Relaxed structures: Fe5Ir

In Fe5Ir, every Ir atom was replaced by Co, Ru or Pt. Each began in the structure of Fe5Ir, and the atoms and the lattice relaxed within its symmetry.

Fe5Ir (Cmmm), spin-polarized, relaxed in HSE06:
{"group": "Cmmm", "cell": {"a": 4.26, "b": 8.764, "c": 4.124}, "sites": [["Fe", "2a", 0, 0, 0], ["Fe", "4i", 0, 0.3292, 0], ["Fe", "4j", 0, 0.1642, 0.5], ["Ir", "2c", 0, 0.5, 0.5]]}

Fe5Co (Cmmm), spin-polarized, relaxed in r2SCAN:
{"group": "Cmmm", "cell": {"a": 4.015, "b": 8.588, "c": 4.009}, "sites": [["Co", "2c", 0, 0.5, 0.5], ["Fe", "2a", 0, 0, 0], ["Fe", "4i", 0, 0.3353, 0], ["Fe", "4j", 0, 0.1631, 0.5]]}

Fe5Co (Cmmm), spin-polarized, relaxed in PBEsol:
{"group": "Cmmm", "cell": {"a": 3.957, "b": 8.413, "c": 3.963}, "sites": [["Co", "2c", 0, 0.5, 0.5], ["Fe", "2a", 0, 0, 0], ["Fe", "4i", 0, 0.3338, 0], ["Fe", "4j", 0, 0.1654, 0.5]]}

Fe5Ru (Cmmm), spin-polarized, relaxed in PBEsol:
{"group": "Cmmm", "cell": {"a": 4.026, "b": 8.529, "c": 4.017}, "sites": [["Fe", "2a", 0, 0, 0], ["Fe", "4i", 0, 0.3302, 0], ["Fe", "4j", 0, 0.1691, 0.5], ["Ru", "2c", 0, 0.5, 0.5]]}

Fe5Pt (Cmmm), spin-polarized, relaxed in r2SCAN:
{"group": "Cmmm", "cell": {"a": 4.122, "b": 8.874, "c": 4.116}, "sites": [["Fe", "2a", 0, 0, 0], ["Fe", "4i", 0, 0.3279, 0], ["Fe", "4j", 0, 0.17, 0.5], ["Pt", "2c", 0, 0.5, 0.5]]}

Fe5Pt (Cmmm), spin-polarized, relaxed in HSE06:
{"group": "Cmmm", "cell": {"a": 4.165, "b": 9.343, "c": 4.042}, "sites": [["Fe", "2a", 0, 0, 0], ["Fe", "4i", 0, 0.3261, 0], ["Fe", "4j", 0, 0.1676, 0.5], ["Pt", "2c", 0, 0.5, 0.5]]}

Fe5Co (Cmmm), held on the lattice of Fe5Ir, spin-polarized, relaxed in r2SCAN:
{"group": "Cmmm", "cell": {"a": 4.12, "b": 8.768, "c": 4.106}, "sites": [["Co", "2c", 0, 0.5, 0.5], ["Fe", "2a", 0, 0, 0], ["Fe", "4i", 0, 0.3354, 0], ["Fe", "4j", 0, 0.162, 0.5]]}

Fe5Co (Cmmm), held on the lattice of Fe5Ir, spin-polarized, relaxed in PBEsol:
{"group": "Cmmm", "cell": {"a": 4.043, "b": 8.635, "c": 4.043}, "sites": [["Co", "2c", 0, 0.5, 0.5], ["Fe", "2a", 0, 0, 0], ["Fe", "4i", 0, 0.3342, 0], ["Fe", "4j", 0, 0.1646, 0.5]]}
